Relaxed structures from a DFT study of F on S's site in MoS2 (R3m)

They can include metastable forms and reference structures, such as a clean host or a free molecule. Learned potentials proposed many of the starting structures, and made any amorphous part.

A periodic cell (FMo16S31, atomic moments summing to 0.9 μB), relaxed in r2SCAN+rVV10:
48
Lattice="6.3508 -3.6667 -6.1949 0 7.3333 -6.1949 6.3508 3.6667 6.1949" pbc="T T T"
S 7.903 0.927 -7.751
S 9.502 3.698 -7.751
S 4.784 0.924 -7.737
S 6.327 3.683 -7.742
S 7.944 6.404 -7.739
Mo 4.682 4.631 -6.331
Mo 4.757 -0.901 -6.173
Mo 7.926 -0.904 -6.185
Mo 9.508 1.847 -6.208
Mo 6.358 1.857 -6.19
Mo 7.922 4.573 -6.194
Mo 11.103 4.588 -6.189
Mo 9.511 7.334 -6.173
F 6.585 3.535 -4.857
S 3.208 3.69 -4.682
S 1.585 6.419 -4.654
S 4.76 6.376 -4.682
S 6.343 -1.823 -4.622
S 7.928 0.936 -4.64
S 4.764 0.967 -4.642
S 9.506 3.671 -4.645
S 7.899 6.392 -4.641
S 11.105 6.419 -4.626
S 4.735 -0.856 -1.614
S 6.345 1.849 -1.557
S 3.152 1.861 -1.562
S 4.751 4.592 -1.567
S 7.924 4.584 -1.559
S 6.32 7.341 -1.564
S 9.464 7.33 -1.617
S 11.096 -0.902 -1.539
S 9.52 1.84 -1.532
S 12.683 1.848 -1.539
Mo 3.162 0.019 -0.019
Mo 6.341 -0.004 -0.013
Mo 12.686 0.013 0.011
Mo 4.748 2.759 -0.007
Mo 7.927 2.76 0.007
Mo 6.337 5.51 -0.006
Mo 9.523 5.512 -0.016
Mo 7.917 8.253 -0.023
S 6.332 1.831 1.546
S 4.746 4.595 1.545
S 7.934 4.604 1.548
S 3.169 1.839 1.551
S 9.51 1.846 1.569
S 6.349 7.338 1.551
S 7.909 2.77 4.636

A periodic cell (FMo16S31, charge +1), relaxed in HSE06:
48
Lattice="6.3508 -3.6667 -6.1949 0 7.3333 -6.1949 6.3508 3.6667 6.1949" pbc="T T T"
Mo 6.353 3.665 -12.365
S 6.353 -1.84 -7.711
S 4.79 0.904 -7.73
S 7.916 0.903 -7.729
S 3.18 3.694 -7.736
S 6.353 3.666 -7.747
S 9.524 3.693 -7.735
S 1.584 6.419 -7.71
S 4.741 6.406 -7.732
S 7.963 6.405 -7.732
S 11.121 6.418 -7.71
Mo 4.77 -0.919 -6.176
Mo 7.937 -0.92 -6.176
Mo 3.198 1.845 -6.205
Mo 6.353 1.84 -6.212
Mo 9.508 1.844 -6.203
Mo 1.592 4.582 -6.178
Mo 4.772 4.579 -6.218
Mo 7.934 4.579 -6.217
Mo 11.114 4.583 -6.177
Mo 3.176 7.328 -6.175
Mo 6.353 7.307 -6.204
Mo 9.531 7.328 -6.176
F 6.353 3.668 -4.985
S 4.783 0.938 -4.664
S 7.922 0.937 -4.663
S 3.209 3.67 -4.664
S 9.497 3.67 -4.663
S 4.775 6.385 -4.664
S 7.931 6.387 -4.665
S 6.353 -1.834 -4.635
S 1.59 6.412 -4.637
S 11.115 6.413 -4.636
S 3.169 1.829 -1.521
S 6.352 1.833 -1.527
S 9.536 1.829 -1.522
S 4.761 4.585 -1.529
S 7.943 4.585 -1.531
S 6.352 7.34 -1.523
Mo 4.76 2.747 0.008
Mo 7.947 2.747 0.007
Mo 6.353 5.504 0.008
S 6.354 1.818 1.532
S 4.751 4.592 1.534
S 7.956 4.592 1.533
S 6.353 7.329 1.549
S 3.18 1.834 1.55
S 9.526 1.835 1.55

A periodic cell (FMo16S31, charge -1), relaxed in HSE06:
48
Lattice="6.3508 -3.6667 -6.1949 0 7.3333 -6.1949 6.3508 3.6667 6.1949" pbc="T T T"
S 3.215 3.685 -7.702
S 6.351 3.651 -7.729
S 9.488 3.685 -7.704
S 1.593 6.384 -7.709
S 4.76 6.373 -7.716
S 7.945 6.371 -7.715
S 11.11 6.384 -7.709
Mo 6.36 1.736 -6.403
Mo 1.61 4.567 -6.162
Mo 4.815 4.579 -6.155
Mo 7.886 4.574 -6.156
Mo 11.094 4.567 -6.163
Mo 3.176 7.316 -6.182
Mo 6.353 7.318 -6.201
Mo 9.531 7.316 -6.182
S 6.353 -1.835 -4.687
S 4.838 0.947 -4.731
S 7.875 0.944 -4.73
S 3.227 3.614 -4.655
S 9.475 3.609 -4.657
F 6.345 4.132 -4.721
S 4.769 6.422 -4.651
S 7.935 6.418 -4.652
S 1.594 6.402 -4.635
S 11.111 6.401 -4.635
S 3.191 1.79 -1.553
S 6.354 1.812 -1.554
S 9.516 1.792 -1.551
S 1.642 4.508 -1.628
S 11.065 4.513 -1.624
S 4.777 4.565 -1.551
S 7.933 4.567 -1.548
S 6.351 7.332 -1.501
Mo 1.601 2.721 -0.037
Mo 4.768 2.727 -0.018
Mo 7.941 2.727 -0.016
Mo 11.107 2.723 -0.035
Mo 3.16 5.468 -0.035
Mo 6.354 5.477 -0.002
Mo 9.547 5.473 -0.03
Mo 6.352 10.965 0.011
S 3.175 1.834 1.525
S 6.353 1.822 1.525
S 9.532 1.834 1.527
S 4.748 4.563 1.512
S 7.958 4.563 1.515
S 6.351 7.304 1.545
S 6.352 5.446 4.651

A periodic cell (FMo16S31, net moment 1 μB), relaxed in HSE06:
48
Lattice="6.3508 -3.6667 -6.1949 0 7.3333 -6.1949 6.3508 3.6667 6.1949" pbc="T T T"
Mo 6.355 3.658 -12.371
S 3.194 3.697 -7.713
S 6.354 3.652 -7.718
S 9.513 3.697 -7.713
S 1.59 6.408 -7.706
S 4.753 6.394 -7.723
S 7.955 6.394 -7.723
S 11.117 6.408 -7.706
Mo 6.355 1.743 -6.329
Mo 3.187 1.84 -6.201
Mo 9.522 1.84 -6.201
Mo 1.601 4.581 -6.165
Mo 4.786 4.59 -6.182
Mo 7.923 4.59 -6.182
Mo 11.108 4.581 -6.165
Mo 3.182 7.326 -6.176
Mo 6.355 7.316 -6.197
Mo 9.527 7.326 -6.176
F 6.353 3.931 -4.873
S 6.354 -1.824 -4.664
S 4.805 0.943 -4.696
S 7.904 0.942 -4.695
S 3.216 3.653 -4.651
S 9.493 3.653 -4.651
S 1.593 6.417 -4.634
S 4.774 6.41 -4.648
S 7.934 6.41 -4.648
S 11.115 6.416 -4.634
S 1.635 4.538 -1.593
S 11.073 4.539 -1.593
S 0.003 1.811 -1.531
S 3.189 1.812 -1.535
S 6.354 1.827 -1.535
S 9.519 1.812 -1.535
S 4.773 4.583 -1.532
S 7.934 4.584 -1.531
S 6.354 7.341 -1.507
Mo 1.6 2.738 -0.013
Mo 4.766 2.742 0.001
Mo 7.943 2.742 0.001
Mo 11.109 2.739 -0.012
Mo 6.354 5.498 0.011
S 3.178 1.838 1.541
S 6.354 1.823 1.534
S 9.53 1.838 1.541
S 4.755 4.581 1.536
S 7.953 4.581 1.535
S 6.354 7.325 1.556

A periodic cell (FMo16S31, charge -1, net moment 2 μB), relaxed in HSE06:
48
Lattice="6.3508 -3.6667 -6.1949 0 7.3333 -6.1949 6.3508 3.6667 6.1949" pbc="T T T"
Mo 6.352 3.662 -12.373
S 6.352 -1.842 -7.714
S 3.196 3.694 -7.71
S 6.363 3.662 -7.71
S 1.59 6.414 -7.705
S 4.749 6.399 -7.708
S 11.117 6.415 -7.715
Mo 6.357 1.763 -6.294
Mo 8.001 4.594 -6.277
Mo 3.181 1.842 -6.192
Mo 1.595 4.581 -6.17
Mo 4.769 4.59 -6.164
Mo 3.176 7.328 -6.168
Mo 6.337 7.332 -6.184
F 6.172 3.842 -4.807
S 6.349 -1.826 -4.656
S 4.795 0.945 -4.679
S 7.92 0.951 -4.68
S 9.5 3.653 -4.671
S 7.929 6.376 -4.675
S 11.104 6.41 -4.655
S 3.191 3.657 -4.645
S 1.583 6.414 -4.634
S 4.771 6.416 -4.64
S 7.938 -0.891 -1.556
S 1.625 4.546 -1.569
S 11.085 4.557 -1.573
S 3.219 7.319 -1.56
S 3.187 1.819 -1.52
S 6.351 1.833 -1.528
S 9.523 1.829 -1.536
S 4.787 4.57 -1.532
S 7.942 4.581 -1.532
S 6.37 7.333 -1.522
Mo 9.521 0.001 0.001
Mo 1.598 2.744 0.003
Mo 4.771 2.746 0.012
Mo 7.945 2.745 0.004
Mo 11.106 2.747 -0.002
Mo 3.193 5.485 -0.002
Mo 6.362 5.496 0.008
Mo 4.772 8.24 0.004
S 6.359 1.829 1.543
S 9.526 1.831 1.543
S 4.773 4.581 1.542
S 7.952 4.58 1.54
S 6.349 7.325 1.549
S 3.18 1.84 1.552

A periodic cell (FMo16S31, charge +1), relaxed in DD-RSH-CAM:
48
Lattice="6.3508 -3.6667 -6.1949 0 7.3333 -6.1949 6.3508 3.6667 6.1949" pbc="T T T"
Mo 6.353 3.665 -12.365
S 6.353 -1.84 -7.711
S 4.79 0.904 -7.73
S 7.916 0.904 -7.728
S 3.18 3.694 -7.735
S 6.353 3.666 -7.746
S 9.524 3.693 -7.734
S 1.584 6.419 -7.71
S 4.741 6.406 -7.732
S 7.963 6.405 -7.732
S 11.121 6.418 -7.71
Mo 4.77 -0.919 -6.176
Mo 7.937 -0.92 -6.176
Mo 3.198 1.845 -6.205
Mo 6.353 1.84 -6.212
Mo 9.508 1.844 -6.203
Mo 1.592 4.582 -6.178
Mo 4.772 4.579 -6.218
Mo 7.934 4.579 -6.217
Mo 11.114 4.583 -6.177
Mo 3.176 7.328 -6.175
Mo 6.353 7.307 -6.204
Mo 9.531 7.328 -6.176
F 6.353 3.668 -4.986
S 4.783 0.938 -4.664
S 7.922 0.937 -4.663
S 3.209 3.67 -4.665
S 9.497 3.67 -4.663
S 4.775 6.385 -4.665
S 7.931 6.387 -4.665
S 6.353 -1.834 -4.636
S 1.59 6.412 -4.637
S 11.115 6.413 -4.637
S 3.169 1.829 -1.521
S 6.352 1.833 -1.527
S 9.536 1.829 -1.521
S 4.761 4.585 -1.529
S 7.943 4.585 -1.53
S 6.352 7.34 -1.523
Mo 4.76 2.747 0.008
Mo 7.947 2.747 0.007
Mo 6.353 5.504 0.008
S 3.18 1.834 1.55
S 6.354 1.818 1.532
S 9.526 1.835 1.55
S 4.751 4.592 1.534
S 7.956 4.592 1.533
S 6.353 7.329 1.548

A periodic cell (FMo16S31, charge -1), relaxed in DD-RSH-CAM:
48
Lattice="6.3508 -3.6667 -6.1949 0 7.3333 -6.1949 6.3508 3.6667 6.1949" pbc="T T T"
S 6.352 3.646 -7.715
S 3.213 3.687 -7.697
S 9.491 3.688 -7.697
S 1.594 6.382 -7.706
S 4.758 6.37 -7.716
S 7.946 6.37 -7.715
S 11.11 6.383 -7.706
Mo 6.355 1.717 -6.412
Mo 1.61 4.566 -6.158
Mo 4.813 4.584 -6.151
Mo 7.891 4.584 -6.152
Mo 11.095 4.567 -6.158
Mo 3.179 7.316 -6.182
Mo 6.353 7.314 -6.202
Mo 9.528 7.316 -6.181
F 6.348 4.134 -4.767
S 6.353 -1.831 -4.691
S 4.837 0.941 -4.734
S 7.872 0.94 -4.735
S 3.227 3.614 -4.652
S 9.477 3.613 -4.653
S 1.593 6.405 -4.636
S 4.767 6.426 -4.647
S 7.938 6.425 -4.647
S 11.112 6.405 -4.636
S 3.193 1.789 -1.554
S 6.353 1.81 -1.553
S 9.513 1.79 -1.552
S 1.656 4.508 -1.631
S 11.054 4.51 -1.628
S 4.777 4.569 -1.548
S 7.929 4.569 -1.547
S 6.352 7.333 -1.498
Mo 1.606 2.72 -0.039
Mo 4.769 2.727 -0.018
Mo 7.939 2.728 -0.017
Mo 11.101 2.722 -0.037
Mo 3.163 5.471 -0.03
Mo 6.354 5.476 0.001
Mo 9.544 5.47 -0.028
Mo 6.353 10.969 0.009
S 3.176 1.833 1.524
S 6.353 1.82 1.523
S 9.531 1.834 1.525
S 4.75 4.561 1.515
S 7.956 4.562 1.516
S 6.352 7.305 1.55
S 6.352 5.449 4.649

A periodic cell (FMo16S31, net moment 1 μB), relaxed in DD-RSH-CAM:
48
Lattice="6.3508 -3.6667 -6.1949 0 7.3333 -6.1949 6.3508 3.6667 6.1949" pbc="T T T"
Mo 6.355 3.658 -12.371
S 3.194 3.698 -7.712
S 6.354 3.652 -7.719
S 9.513 3.698 -7.712
S 1.59 6.408 -7.704
S 4.752 6.393 -7.722
S 7.955 6.394 -7.722
S 11.117 6.408 -7.704
Mo 6.355 1.742 -6.332
Mo 3.187 1.841 -6.2
Mo 9.522 1.841 -6.201
Mo 1.601 4.581 -6.164
Mo 4.787 4.589 -6.182
Mo 7.922 4.589 -6.182
Mo 11.108 4.581 -6.164
Mo 3.182 7.326 -6.175
Mo 6.355 7.314 -6.197
Mo 9.527 7.326 -6.175
F 6.353 3.933 -4.885
S 6.354 -1.823 -4.664
S 4.806 0.944 -4.697
S 7.903 0.943 -4.696
S 3.216 3.654 -4.652
S 9.492 3.654 -4.651
S 1.593 6.417 -4.633
S 4.774 6.409 -4.649
S 7.934 6.409 -4.649
S 11.116 6.417 -4.633
S 1.636 4.538 -1.594
S 11.072 4.538 -1.594
S 0.003 1.811 -1.53
S 3.189 1.811 -1.535
S 6.354 1.826 -1.534
S 9.519 1.812 -1.534
S 4.773 4.583 -1.531
S 7.934 4.584 -1.531
S 6.354 7.341 -1.506
Mo 1.601 2.739 -0.012
Mo 4.766 2.742 0.001
Mo 7.943 2.742 0.001
Mo 11.109 2.739 -0.012
Mo 6.354 5.497 0.012
S 3.178 1.838 1.541
S 6.354 1.822 1.533
S 9.53 1.838 1.541
S 4.755 4.581 1.536
S 7.953 4.581 1.535
S 6.354 7.325 1.556

A periodic cell (FMo16S31, charge -1, net moment 2 μB), relaxed in DD-RSH-CAM:
48
Lattice="6.3508 -3.6667 -6.1949 0 7.3333 -6.1949 6.3508 3.6667 6.1949" pbc="T T T"
Mo 6.352 3.662 -12.373
S 6.352 -1.842 -7.713
S 3.196 3.695 -7.709
S 6.364 3.662 -7.711
S 1.59 6.414 -7.703
S 4.749 6.398 -7.707
S 11.117 6.415 -7.714
Mo 6.357 1.762 -6.296
Mo 8 4.595 -6.279
Mo 3.181 1.842 -6.192
Mo 1.595 4.581 -6.17
Mo 4.771 4.589 -6.164
Mo 3.176 7.328 -6.167
Mo 6.337 7.331 -6.183
F 6.172 3.842 -4.819
S 6.349 -1.825 -4.656
S 4.796 0.946 -4.679
S 7.92 0.952 -4.681
S 9.499 3.653 -4.671
S 7.928 6.375 -4.674
S 11.104 6.41 -4.655
S 3.192 3.657 -4.646
S 1.583 6.414 -4.634
S 4.772 6.415 -4.64
S 7.938 -0.889 -1.558
S 1.626 4.545 -1.569
S 11.084 4.556 -1.574
S 3.219 7.319 -1.56
S 3.187 1.819 -1.519
S 6.351 1.833 -1.527
S 9.523 1.829 -1.535
S 4.787 4.57 -1.532
S 7.942 4.581 -1.531
S 6.37 7.333 -1.522
Mo 9.521 0.001 0.002
Mo 1.598 2.744 0.004
Mo 4.771 2.746 0.013
Mo 7.945 2.745 0.004
Mo 11.106 2.748 -0.001
Mo 3.194 5.484 -0.002
Mo 6.363 5.496 0.009
Mo 4.772 8.24 0.005
S 6.359 1.828 1.543
S 9.526 1.831 1.542
S 4.773 4.581 1.543
S 7.952 4.58 1.54
S 6.349 7.325 1.549
S 3.18 1.84 1.552

A periodic cell (FMo16S31, net moment 1 μB), relaxed in HSE06:
48
Lattice="6.3508 -3.6667 -6.1949 0 7.3333 -6.1949 6.3508 3.6667 6.1949" pbc="T T T"
S 6.332 -1.82 -7.716
S 4.788 0.926 -7.72
S 7.902 0.926 -7.733
S 6.326 3.684 -7.72
S 9.503 3.698 -7.733
S 7.945 6.395 -7.72
S 11.095 6.431 -7.716
Mo 4.674 4.636 -6.332
Mo 4.758 -0.901 -6.174
Mo 7.925 -0.904 -6.186
Mo 3.178 1.843 -6.207
Mo 9.504 1.848 -6.208
Mo 6.361 1.853 -6.187
Mo 7.928 4.568 -6.188
Mo 11.098 4.591 -6.186
Mo 9.512 7.333 -6.174
F 6.59 3.531 -4.876
S 7.931 0.932 -4.657
S 4.763 0.962 -4.658
S 3.203 3.694 -4.702
S 9.512 3.669 -4.657
S 1.584 6.421 -4.673
S 4.755 6.383 -4.702
S 7.902 6.398 -4.658
S 6.343 -1.824 -4.643
S 11.104 6.422 -4.643
S 4.736 -0.849 -1.598
S 9.457 7.327 -1.598
S 6.346 1.846 -1.539
S 9.522 1.839 -1.517
S 3.152 1.862 -1.545
S 4.749 4.594 -1.546
S 7.927 4.585 -1.539
S 6.317 7.344 -1.545
Mo 3.161 0.021 -0.021
Mo 6.346 -0.005 -0.011
Mo 12.684 0.012 0.008
Mo 4.749 2.759 -0.009
Mo 7.93 2.757 0.003
Mo 6.337 5.51 -0.009
Mo 7.915 8.255 -0.02
S 3.17 1.84 1.53
S 6.334 1.833 1.527
S 9.511 1.845 1.549
S 4.746 4.596 1.523
S 7.932 4.602 1.527
S 6.344 7.339 1.53
S 7.909 2.77 4.656

A periodic cell (FMo16S31, net moment 1 μB), relaxed in DD-RSH-CAM:
48
Lattice="6.3508 -3.6667 -6.1949 0 7.3333 -6.1949 6.3508 3.6667 6.1949" pbc="T T T"
S 6.333 -1.82 -7.715
S 4.787 0.923 -7.712
S 7.899 0.928 -7.728
S 6.323 3.685 -7.724
S 9.499 3.701 -7.729
S 7.947 6.402 -7.714
S 11.097 6.431 -7.714
Mo 4.669 4.639 -6.342
Mo 6.338 -3.656 -6.185
Mo 4.759 -0.903 -6.172
Mo 7.925 -0.904 -6.185
Mo 9.506 1.848 -6.206
Mo 6.36 1.857 -6.184
Mo 7.923 4.571 -6.189
Mo 11.104 4.588 -6.189
Mo 9.514 7.334 -6.172
F 6.595 3.53 -4.896
S 7.932 0.932 -4.657
S 4.764 0.963 -4.66
S 3.202 3.695 -4.705
S 9.511 3.67 -4.662
S 1.588 6.417 -4.676
S 4.753 6.381 -4.704
S 7.903 6.396 -4.659
S 6.344 -1.826 -4.642
S 11.108 6.419 -4.646
S 4.737 -0.843 -1.602
S 9.454 7.322 -1.605
S 6.348 1.847 -1.533
S 9.521 1.84 -1.51
S 3.151 1.864 -1.544
S 4.749 4.593 -1.546
S 7.927 4.584 -1.536
S 6.317 7.34 -1.548
Mo 3.161 0.024 -0.022
Mo 6.342 -0.004 -0.008
Mo 4.748 2.76 -0.007
Mo 7.927 2.76 0.01
Mo 6.336 5.511 -0.006
Mo 9.524 5.51 -0.011
Mo 7.912 8.251 -0.026
S 3.169 1.839 1.532
S 6.334 1.832 1.528
S 4.746 4.595 1.526
S 7.933 4.603 1.53
S 6.349 7.339 1.532
S 9.511 1.845 1.552
S 7.911 2.769 4.653
